Relaxed structures: Th2S2SeH2

In a sheet of Th2S2SeH2, one Se atom in 4 was replaced by As, Te or Bi. All runs used one cell of 28 atoms, in which the atoms and the in-plane lattice relaxed.

A sheet of Th2S2SeH2, relaxed in r2SCAN:
28
Lattice="8.0656 0 0 -4.0328 6.985 0 0 0 20.358" pbc="T T F"
S 0 0 6.535
S 4.033 0 6.535
S -2.016 3.493 6.535
S 2.016 3.493 6.535
Th 0 2.328 8.048
Th 4.033 2.328 8.048
Th -2.016 5.821 8.048
Th 2.016 5.821 8.048
H 2.016 1.164 8.252
H 6.049 1.164 8.252
H 0 4.657 8.252
H 4.033 4.657 8.252
Se 0 0 10.179
Se 4.033 0 10.179
Se -2.016 3.493 10.179
Se 2.016 3.493 10.179
H 0 2.328 12.106
H 4.033 2.328 12.106
H -2.016 5.821 12.106
H 2.016 5.821 12.106
Th 2.016 1.164 12.31
Th 6.049 1.164 12.31
Th 0 4.657 12.31
Th 4.033 4.657 12.31
S 0 0 13.823
S 4.033 0 13.823
S -2.016 3.493 13.823
S 2.016 3.493 13.823

A sheet of Th2S2SeH2, relaxed in PBEsol:
28
Lattice="7.9814 0 0 -3.9907 6.9121 0 0 0 20.358" pbc="T T F"
S 0 0 6.595
S 3.991 0 6.595
S -1.995 3.456 6.595
S 1.995 3.456 6.595
Th 0 2.304 8.102
Th 3.991 2.304 8.102
Th -1.995 5.76 8.102
Th 1.995 5.76 8.102
H 1.995 1.152 8.303
H 5.986 1.152 8.303
H 0 4.608 8.303
H 3.991 4.608 8.303
Se 0 0 10.179
Se 3.991 0 10.179
Se -1.995 3.456 10.179
Se 1.995 3.456 10.179
H 0 2.304 12.055
H 3.991 2.304 12.055
H -1.995 5.76 12.055
H 1.995 5.76 12.055
Th 1.995 1.152 12.256
Th 5.986 1.152 12.256
Th 0 4.608 12.256
Th 3.991 4.608 12.256
S 0 0 13.763
S 3.991 0 13.763
S -1.995 3.456 13.763
S 1.995 3.456 13.763

A sheet of Th2S2SeH2, relaxed in r2SCAN+D4:
28
Lattice="8.0432 0 0 -4.0216 6.9656 0 0 0 20.358" pbc="T T F"
S 0 0 6.539
S 4.022 0 6.539
S -2.011 3.483 6.539
S 2.011 3.483 6.539
Th 0 2.322 8.056
Th 4.022 2.322 8.056
Th -2.011 5.805 8.056
Th 2.011 5.805 8.056
H 2.011 1.161 8.263
H 6.032 1.161 8.263
H 0 4.644 8.263
H 4.022 4.644 8.263
Se 0 0 10.179
Se 4.022 0 10.179
Se -2.011 3.483 10.179
Se 2.011 3.483 10.179
H 0 2.322 12.095
H 4.022 2.322 12.095
H -2.011 5.805 12.095
H 2.011 5.805 12.095
Th 2.011 1.161 12.302
Th 6.032 1.161 12.302
Th 0 4.644 12.302
Th 4.022 4.644 12.302
S 0 0 13.819
S 4.022 0 13.819
S -2.011 3.483 13.819
S 2.011 3.483 13.819

As substituting for Se in a sheet of Th2S2SeH2, 1 in 4, spin-polarized, relaxed in r2SCAN:
28
Lattice="8.1034 0 0 -4.0517 7.0177 0 0 0 20.358" pbc="T T F"
S 0 0 6.642
S -2.006 3.52 6.561
S 2.006 3.52 6.561
S 0 6.995 6.561
Th 4.052 2.339 8.031
Th 0 2.358 8.108
Th -2.009 5.839 8.108
Th 2.009 5.839 8.108
H 2.037 1.176 8.259
H 6.067 1.176 8.259
H 0 4.678 8.303
H 4.052 4.666 8.259
As 0 0 10.179
Se 4.052 0 10.179
Se -2.026 3.509 10.179
Se 2.026 3.509 10.179
H 4.052 2.339 12.054
H 0 2.352 12.099
H -2.015 5.842 12.099
H 2.015 5.842 12.099
Th 2.042 1.179 12.25
Th 6.061 1.179 12.25
Th 4.052 4.66 12.25
Th 0 4.678 12.327
S 0 0 13.716
S 4.052 0.023 13.797
S 2.046 3.497 13.797
S 6.058 3.497 13.797

As substituting for Se in a sheet of Th2S2SeH2, 1 in 4, spin-polarized, relaxed in PBEsol:
28
Lattice="7.9899 0 0 -3.995 6.9195 0 0 0 20.358" pbc="T T F"
S 0 0 6.598
S 3.995 0.008 6.609
S 2.004 3.456 6.609
S 5.986 3.456 6.609
Th 0 2.3 8.123
Th 3.995 2.306 8.112
Th -2.003 5.77 8.123
Th 2.003 5.77 8.123
H 1.998 1.153 8.306
H 5.992 1.153 8.306
H 0 4.613 8.306
H 3.995 4.613 8.306
As 0 0 10.179
Se 3.995 0 10.179
Se -1.997 3.46 10.179
Se 1.997 3.46 10.179
H 0 2.307 12.052
H 3.995 2.306 12.052
H -1.997 5.766 12.052
H 1.997 5.766 12.052
Th 1.991 1.15 12.235
Th 5.998 1.15 12.235
Th 0 4.613 12.246
Th 3.995 4.62 12.235
S -1.991 3.463 13.749
S 1.991 3.463 13.749
S 0 6.912 13.749
S 0 0 13.76

As substituting for Se in a sheet of Th2S2SeH2, 1 in 4, spin-polarized, relaxed in r2SCAN+D4:
28
Lattice="8.0807 0 0 -4.0404 6.9981 0 0 0 20.358" pbc="T T F"
S 0 0 6.643
S -2.001 3.51 6.565
S 2.001 3.51 6.565
S 0 6.975 6.565
Th 4.04 2.333 8.039
Th 0 2.351 8.115
Th -2.004 5.823 8.115
Th 2.004 5.823 8.115
H 2.031 1.172 8.268
H 6.05 1.172 8.268
H 0 4.665 8.313
H 4.04 4.653 8.268
As 0 0 10.179
Se 4.04 0 10.179
Se -2.02 3.499 10.179
Se 2.02 3.499 10.179
H 4.04 2.333 12.045
H 0 2.345 12.09
H -2.01 5.826 12.09
H 2.01 5.826 12.09
Th 2.036 1.175 12.243
Th 6.045 1.175 12.243
Th 4.04 4.647 12.243
Th 0 4.665 12.319
S 0 0 13.715
S 4.04 0.023 13.793
S 2.04 3.488 13.793
S 6.041 3.488 13.793

Te substituting for Se in a sheet of Th2S2SeH2, 1 in 4, relaxed in r2SCAN:
28
Lattice="8.0957 0 0 -4.0478 7.011 0 0 0 20.358" pbc="T T F"
S 0 0 6.48
S 4.048 0.029 6.491
S 2.049 3.491 6.491
S 6.047 3.491 6.491
Th 0 2.355 7.966
Th -2.008 5.833 7.966
Th 2.008 5.833 7.966
Th 4.048 2.337 8.062
H 2.022 1.167 8.209
H 6.074 1.167 8.209
H 0 4.674 8.18
H 4.048 4.677 8.209
Te 0 0 10.179
Se 4.048 0 10.179
Se -2.024 3.506 10.179
Se 2.024 3.506 10.179
H 0 2.334 12.149
H -2.026 5.844 12.149
H 2.026 5.844 12.149
H 4.048 2.337 12.178
Th 0 4.674 12.296
Th 2.04 1.178 12.392
Th 6.056 1.178 12.392
Th 4.048 4.656 12.392
S 0 0 13.878
S -1.999 3.52 13.867
S 1.999 3.52 13.867
S 0 6.982 13.867

Te substituting for Se in a sheet of Th2S2SeH2, 1 in 4, relaxed in PBEsol:
28
Lattice="8.0087 0 0 -4.0044 6.9358 0 0 0 20.358" pbc="T T F"
S 0 0 6.542
S 4.004 0.032 6.55
S 2.03 3.452 6.55
S 5.979 3.452 6.55
Th 0 2.331 8.019
Th -1.985 5.77 8.019
Th 1.985 5.77 8.019
Th 4.004 2.312 8.114
H 0 4.624 8.231
H 1.996 1.153 8.263
H 6.012 1.153 8.263
H 4.004 4.631 8.263
Te 0 0 10.179
Se 4.004 0 10.179
Se -2.002 3.468 10.179
Se 2.002 3.468 10.179
H 0 2.305 12.095
H 4.004 2.312 12.127
H -2.008 5.783 12.095
H 2.008 5.783 12.095
Th 0 4.624 12.244
Th 2.019 1.166 12.339
Th 5.99 1.166 12.339
Th 4.004 4.604 12.339
S 0 0 13.816
S -1.974 3.484 13.808
S 1.974 3.484 13.808
S 0 6.903 13.808

Te substituting for Se in a sheet of Th2S2SeH2, 1 in 4, relaxed in r2SCAN+D4:
28
Lattice="8.0727 0 0 -4.0363 6.9911 0 0 0 20.358" pbc="T T F"
S 0 0 6.485
S 4.036 0.029 6.495
S 2.044 3.481 6.495
S 6.029 3.481 6.495
Th 0 2.349 7.974
Th -2.002 5.817 7.974
Th 2.002 5.817 7.974
Th 4.036 2.33 8.07
H 2.015 1.164 8.22
H 6.057 1.164 8.22
H 0 4.661 8.191
H 4.036 4.664 8.22
Te 0 0 10.179
Se 4.036 0 10.179
Se -2.018 3.496 10.179
Se 2.018 3.496 10.179
H 0 2.327 12.138
H -2.021 5.827 12.138
H 2.021 5.827 12.138
H 4.036 2.33 12.167
Th 0 4.661 12.288
Th 2.034 1.174 12.384
Th 6.038 1.174 12.384
Th 4.036 4.642 12.384
S 0 0 13.873
S -1.993 3.51 13.862
S 1.993 3.51 13.862
S 0 6.962 13.862

Bi substituting for Se in a sheet of Th2S2SeH2, 1 in 4, spin-polarized, relaxed in r2SCAN:
28
Lattice="8.0854 0 0 -4.0427 7.0022 0 0 0 20.358" pbc="T T F"
S 0 0 6.402
S 4.043 0.055 6.448
S 2.069 3.473 6.448
S 6.016 3.473 6.448
Th 0 2.351 7.896
Th -2.006 5.827 7.896
Th 2.006 5.827 7.896
Th 4.043 2.334 8.067
H 0 4.668 8.118
H 2.009 1.16 8.186
H 6.076 1.16 8.186
H 4.043 4.682 8.186
Bi 0 0 10.179
Se 4.043 0 10.179
Se -2.021 3.501 10.179
Se 2.021 3.501 10.179
H 0 2.32 12.172
H 4.043 2.334 12.24
H -2.033 5.842 12.172
H 2.033 5.842 12.172
Th 0 4.668 12.291
Th 2.036 1.176 12.462
Th 6.049 1.176 12.462
Th 4.043 4.651 12.462
S -1.974 3.529 13.91
S 1.974 3.529 13.91
S 0 6.947 13.91
S 0 0 13.956

Bi substituting for Se in a sheet of Th2S2SeH2, 1 in 4, spin-polarized, relaxed in PBEsol:
28
Lattice="8.0188 0 0 -4.0094 6.9445 0 0 0 20.358" pbc="T T F"
S 0 0 6.504
S 4.009 0.057 6.537
S 2.054 3.444 6.537
S 5.965 3.444 6.537
Th 0 2.336 7.984
Th -1.986 5.776 7.984
Th 1.986 5.776 7.984
Th 4.009 2.315 8.129
H 0 4.63 8.192
H 1.99 1.149 8.267
H 6.029 1.149 8.267
H 4.009 4.647 8.267
Bi 0 0 10.179
Se 4.009 0 10.179
Se -2.005 3.472 10.179
Se 2.005 3.472 10.179
H 0 2.298 12.091
H -2.02 5.796 12.091
H 2.02 5.796 12.091
H 4.009 2.315 12.166
Th 0 4.63 12.228
Th 2.023 1.168 12.374
Th 5.995 1.168 12.374
Th 4.009 4.608 12.374
S -1.955 3.501 13.821
S 1.955 3.501 13.821
S 0 6.887 13.821
S 0 0 13.854

Bi substituting for Se in a sheet of Th2S2SeH2, 1 in 4, spin-polarized, relaxed in r2SCAN+D4:
28
Lattice="8.0643 0 0 -4.0321 6.9839 0 0 0 20.358" pbc="T T F"
S 0 0 6.41
S 4.032 0.055 6.454
S 2.064 3.464 6.454
S 6 3.464 6.454
Th 0 2.346 7.907
Th -2.001 5.811 7.907
Th 2.001 5.811 7.907
Th 4.032 2.328 8.075
H 0 4.656 8.131
H 2.004 1.157 8.199
H 6.06 1.157 8.199
H 4.032 4.67 8.199
Bi 0 0 10.179
Se 4.032 0 10.179
Se -2.016 3.492 10.179
Se 2.016 3.492 10.179
H 0 2.314 12.159
H 4.032 2.328 12.227
H -2.028 5.827 12.159
H 2.028 5.827 12.159
Th 0 4.656 12.283
Th 2.032 1.173 12.451
Th 6.033 1.173 12.451
Th 4.032 4.638 12.451
S 0 0 13.948
S -1.968 3.519 13.904
S 1.968 3.519 13.904
S 0 6.929 13.904
